Relaxed structures: TiO2

In TiO2, one Ti atom in 8 was replaced by Sn, Te or Pt. All runs used one cell of 24 atoms, in which the atoms and the lattice relaxed.

Sn substituting for Ti in TiO2 (Pbcn), 1 in 8, relaxed in HSE06:
24
Lattice="-4.5684 0 4.9281 4.5479 0 4.909 -4.5581 5.5269 0.0095" pbc="T T T"
Ti -2.282 1.81 1.234
Ti -4.563 4.528 1.164
O -1.078 0.642 1.992
O -1.24 3.407 2.091
O -3.509 4.849 2.821
O -3.327 2.109 2.87
Sn -0.008 0.911 3.689
Ti -2.305 3.712 3.723
O -5.805 2.109 4.527
O -1.05 4.88 4.502
O -1.298 2.182 4.566
O -5.623 4.849 4.576
O -3.536 0.66 5.324
O -3.346 3.443 5.322
O 1.225 3.407 5.287
O 1.063 0.642 5.386
Ti -2.292 1.787 6.153
Ti -4.568 4.528 6.233
O -1.048 0.66 6.982
O -1.238 3.443 6.984
O -3.286 2.182 7.74
O -3.534 4.88 7.804
Ti -0.018 0.991 8.608
Ti -2.279 3.712 8.583

Sn substituting for Ti in TiO2 (Pbcn), 1 in 8, relaxed in PBEsol:
24
Lattice="-4.5785 0 4.9323 4.5555 0 4.911 -4.567 5.5355 0.0107" pbc="T T T"
Ti -2.286 1.82 1.236
Ti -4.578 4.531 1.158
O -1.084 0.636 1.986
O -1.243 3.409 2.095
O -3.515 4.854 2.814
O -3.337 2.116 2.871
Sn -0.009 0.91 3.691
Ti -2.312 3.719 3.725
O -5.815 2.116 4.533
O -1.057 4.896 4.5
O -1.3 2.193 4.57
O -5.637 4.854 4.59
O -3.544 0.659 5.329
O -3.353 3.446 5.327
O 1.226 3.409 5.287
O 1.067 0.636 5.397
Ti -2.298 1.784 6.157
Ti -4.573 4.531 6.246
O -1.052 0.659 6.986
O -1.242 3.446 6.988
O -3.296 2.193 7.745
O -3.539 4.896 7.815
Ti -0.02 0.996 8.613
Ti -2.284 3.719 8.59

Sn substituting for Ti in TiO2 (Pbcn), 1 in 8, relaxed in r2SCAN:
24
Lattice="-4.5824 0 4.9438 4.5621 0 4.9249 -4.5722 5.5496 0.0094" pbc="T T T"
Ti -2.289 1.817 1.238
Ti -4.579 4.544 1.167
O -1.083 0.642 2
O -1.242 3.419 2.098
O -3.518 4.873 2.829
O -3.341 2.121 2.877
Sn -0.008 0.913 3.701
Ti -2.31 3.729 3.734
O -5.819 2.121 4.544
O -1.057 4.904 4.517
O -1.297 2.191 4.579
O -5.642 4.873 4.591
O -3.544 0.661 5.341
O 1.227 3.419 5.303
O -3.358 3.454 5.339
O 1.068 0.642 5.402
Ti -2.299 1.79 6.173
Ti -4.581 4.544 6.253
O -1.054 0.661 7.005
O -1.239 3.454 7.006
O -3.3 2.191 7.766
O -3.54 4.904 7.829
Ti -0.018 0.998 8.635
Ti -2.288 3.729 8.611

Te substituting for Ti in TiO2 (Pbcn), 1 in 8, relaxed in HSE06:
24
Lattice="-4.6633 0 5.0014 4.5823 0 4.9263 -4.6228 5.5305 0.0375" pbc="T T T"
Ti -4.654 4.525 1.156
Ti -2.322 1.83 1.26
O -1.123 0.595 1.957
O -1.282 3.402 2.144
O -3.384 2.106 2.911
O -3.602 4.886 2.881
Te -0.03 0.81 3.723
Ti -2.341 3.664 3.806
O -1.087 4.881 4.52
O -5.923 2.106 4.61
O -5.704 4.886 4.64
O -1.452 2.257 4.681
O 1.221 3.402 5.302
O -3.637 0.665 5.389
O -3.48 3.483 5.391
O 1.062 0.595 5.489
Ti -2.362 1.786 6.224
Ti -4.653 4.525 6.364
O -1.088 0.665 7.059
O -1.244 3.483 7.056
O -3.272 2.257 7.766
O -3.637 4.881 7.927
Ti -2.383 3.664 8.641
Ti -0.071 1.011 8.687

Te substituting for Ti in TiO2 (Pbcn), 1 in 8, relaxed in PBEsol:
24
Lattice="-4.6393 0 4.9967 4.5683 0 4.9305 -4.6038 5.5397 0.0331" pbc="T T T"
Ti -4.637 4.536 1.169
Ti -2.311 1.858 1.257
O -1.107 0.606 1.945
O -1.263 3.401 2.141
O -3.366 2.107 2.912
O -3.567 4.863 2.852
Te -0.027 0.879 3.723
Ti -2.341 3.698 3.782
O -1.087 4.893 4.516
O -5.895 2.107 4.599
O -1.393 2.234 4.66
O -5.693 4.863 4.66
O 1.21 3.401 5.305
O -3.605 0.662 5.385
O -3.439 3.474 5.386
O 1.054 0.606 5.501
Ti -2.346 1.787 6.221
Ti -4.624 4.536 6.342
O -1.087 0.662 7.057
O -1.254 3.474 7.056
O -3.3 2.234 7.782
O -3.606 4.893 7.926
Ti -0.062 1.005 8.686
Ti -2.352 3.698 8.66

Te substituting for Ti in TiO2 (Pbcn), 1 in 8, relaxed in r2SCAN:
24
Lattice="-4.6645 0 5.0145 4.5875 0 4.9431 -4.626 5.5505 0.0357" pbc="T T T"
Ti -4.656 4.542 1.168
Ti -2.323 1.847 1.263
O -1.12 0.602 1.965
O -1.275 3.412 2.148
O -3.388 2.115 2.918
O -3.596 4.894 2.883
Te -0.029 0.844 3.734
Ti -2.346 3.692 3.809
O -1.093 4.902 4.535
O -5.922 2.115 4.621
O -1.426 2.248 4.683
O -5.714 4.894 4.657
O 1.217 3.412 5.32
O -3.631 0.664 5.404
O -3.471 3.485 5.406
O 1.062 0.602 5.504
Ti -2.361 1.79 6.241
Ti -4.654 4.542 6.372
O -1.091 0.664 7.079
O -1.252 3.485 7.077
O -3.296 2.248 7.8
O -3.629 4.902 7.948
Ti -0.067 1.014 8.713
Ti -2.376 3.692 8.674

Pt substituting for Ti in TiO2 (Pbcn), 1 in 8, relaxed in HSE06:
24
Lattice="-4.511 0 4.9099 4.5311 0 4.9286 -4.521 5.4964 -0.0093" pbc="T T T"
Ti -2.258 1.816 1.225
Ti -4.524 4.535 1.183
O -1.039 0.661 2.011
O -1.229 3.412 2.062
O -3.457 4.853 2.822
O -3.286 2.109 2.857
Pt 0.008 0.798 3.689
Ti -2.205 3.648 3.731
O -5.741 2.109 4.503
O -1.217 2.146 4.543
O -5.57 4.853 4.538
O -1.019 4.862 4.519
O -3.481 0.657 5.301
O -3.278 3.415 5.306
O 1.244 3.412 5.316
O 1.054 0.661 5.368
Ti -2.248 1.766 6.144
Ti -4.503 4.535 6.177
O -1.015 0.657 6.988
O -1.218 3.415 6.983
O -3.279 2.146 7.746
O -3.477 4.862 7.769
Ti 0.018 0.98 8.609
Ti -2.29 3.648 8.557

Pt substituting for Ti in TiO2 (Pbcn), 1 in 8, relaxed in PBEsol:
24
Lattice="-4.5144 0 4.9139 4.5358 0 4.9337 -4.5251 5.5051 -0.0099" pbc="T T T"
Ti -2.26 1.823 1.226
Ti -4.53 4.542 1.174
O -1.041 0.664 2.013
O -1.228 3.415 2.065
O -3.455 4.858 2.818
O -3.293 2.117 2.86
Pt 0.008 0.797 3.693
Ti -2.214 3.652 3.734
O -5.741 2.117 4.506
O -1.212 2.147 4.541
O -5.579 4.858 4.548
O -1.026 4.878 4.523
O -3.482 0.655 5.306
O -3.277 3.418 5.313
O 1.244 3.415 5.32
O 1.057 0.664 5.372
Ti -2.249 1.769 6.15
Ti -4.504 4.542 6.192
O -1.017 0.655 6.994
O -1.221 3.418 6.986
O -3.287 2.147 7.759
O -3.473 4.878 7.776
Ti 0.019 0.981 8.617
Ti -2.284 3.652 8.566

Pt substituting for Ti in TiO2 (Pbcn), 1 in 8, relaxed in r2SCAN:
24
Lattice="-4.5245 0 4.9284 4.5443 0 4.9469 -4.5344 5.523 -0.0092" pbc="T T T"
Ti -2.265 1.826 1.23
Ti -4.539 4.554 1.183
O -1.046 0.663 2.017
O -1.229 3.426 2.072
O -3.463 4.875 2.828
O -3.3 2.122 2.868
Pt 0.007 0.803 3.703
Ti -2.215 3.668 3.745
O -5.754 2.122 4.52
O -1.028 4.891 4.537
O -1.217 2.158 4.56
O -5.591 4.875 4.56
O -3.489 0.658 5.32
O -3.289 3.43 5.326
O 1.244 3.426 5.334
O 1.061 0.663 5.389
Ti -2.255 1.771 6.167
Ti -4.515 4.554 6.205
O -1.021 0.658 7.015
O -1.22 3.43 7.009
O -3.293 2.158 7.775
O -3.482 4.891 7.798
Ti 0.017 0.987 8.641
Ti -2.294 3.668 8.59
